Relaxed structures: Pd4Ni

Films of Pd4Ni were cut with (001) or (101) faces. Each has the bulk's composition, and bare surfaces. Indices refer to the conventional cell of the ordered crystal (I4/mmm). On the cubic axes of the simpler crystal in which Ni and Pd aren't told apart, (001) is of the type {100} and (101) is of the type {551}. The in-plane lattice was held at the bulk's, and all atoms relaxed.

Pd4Ni (I4/mmm), spin-polarized, relaxed in r2SCAN (VASP):
{"group": "I4/mmm", "cell": {"a": 2.752, "c": 18.753}, "sites": [["Ni", "2a", 0, 0, 0], ["Pd", "4e", 0, 0, 0.1968], ["Pd", "4e", 0, 0, 0.4103]]}

Pd4Ni (I4/mmm), spin-polarized, relaxed in vdW-DF-cx (SIESTA):
{"group": "I4/mmm", "cell": {"a": 2.724, "c": 18.691}, "sites": [["Ni", "2a", 0, 0, 0], ["Pd", "4e", 0, 0, 0.1972], ["Pd", "4e", 0, 0, 0.4087]]}

The (001) surface of Pd4Ni (I4/mmm), 9.3 Å film, spin-polarized, relaxed in r2SCAN (VASP):
5
Lattice="2.7521 0 0 0 2.7521 0 0 0 20.3624" pbc="T T F"
Pd 1.376 1.376 6.537
Pd 0 0 8.513
Ni 1.376 1.376 10.181
Pd 0 0 11.849
Pd 1.376 1.376 13.826

The (001) surface of Pd4Ni (I4/mmm), 9.3 Å film, spin-polarized, relaxed in PBEsol (VASP):
5
Lattice="2.716 0 0 0 2.716 0 0 0 20.3624" pbc="T T F"
Pd 1.358 1.358 6.54
Pd 0 0 8.493
Ni 1.358 1.358 10.181
Pd 0 0 11.87
Pd 1.358 1.358 13.822

The (001) surface of Pd4Ni (I4/mmm), 9.3 Å film, spin-polarized, relaxed in vdW-DF-cx (SIESTA):
5
Lattice="2.7245 0 0 0 2.7245 0 0 0 20.3624" pbc="T T F"
Pd 1.362 1.362 6.525
Pd 0 0 8.487
Ni 1.362 1.362 10.181
Pd 0 0 11.875
Pd 1.362 1.362 13.837

The (101) surface of Pd4Ni (I4/mmm), 8.1 Å film, spin-polarized, relaxed in r2SCAN (VASP):
15
Lattice="2.7521 0 0 -1.376 9.4779 0 0 0 20.5745" pbc="T T F"
Pd 1.376 1.437 6.548
Pd 1.376 5.438 7.088
Ni 1.376 9.099 7.661
Pd 0 3.276 8.04
Pd 0 7.236 8.635
Pd 1.376 1.162 9.231
Pd 1.376 5.004 9.707
Ni 1.376 8.693 10.287
Pd 0 2.905 10.868
Pd 0 6.747 11.344
Pd 1.376 0.673 11.939
Pd 1.376 4.633 12.535
Ni 1.376 8.287 12.913
Pd 0 2.471 13.486
Pd 0 6.472 14.026

The (101) surface of Pd4Ni (I4/mmm), 8.1 Å film, spin-polarized, relaxed in PBEsol (VASP):
15
Lattice="2.716 0 0 -1.358 9.4402 0 0 0 20.5745" pbc="T T F"
Pd 1.358 1.414 6.611
Pd 1.358 5.378 7.117
Ni 1.358 9.064 7.764
Pd 0 3.242 8.07
Pd 0 7.166 8.62
Pd 1.358 1.156 9.272
Pd 1.358 4.982 9.722
Ni 1.358 8.659 10.287
Pd 0 2.895 10.853
Pd 0 6.721 11.303
Pd 1.358 0.711 11.955
Pd 1.358 4.636 12.504
Ni 1.358 8.254 12.811
Pd 0 2.499 13.457
Pd 0 6.463 13.964

The (101) surface of Pd4Ni (I4/mmm), 8.1 Å film, spin-polarized, relaxed in vdW-DF-cx (SIESTA):
15
Lattice="2.7245 0 0 -1.3622 9.444 0 0 0 20.5745" pbc="T T F"
Pd 1.362 1.426 6.584
Pd 1.362 5.395 7.09
Ni 1.362 9.059 7.744
Pd 0 3.252 8.073
Pd 0 7.166 8.628
Pd 1.362 1.157 9.254
Pd 1.362 4.986 9.721
Ni 1.362 8.662 10.287
Pd 0 2.894 10.854
Pd 0 6.724 11.321
Pd 1.362 0.714 11.946
Pd 1.362 4.629 12.501
Ni 1.362 8.266 12.83
Pd 0 2.485 13.484
Pd 0 6.455 13.991
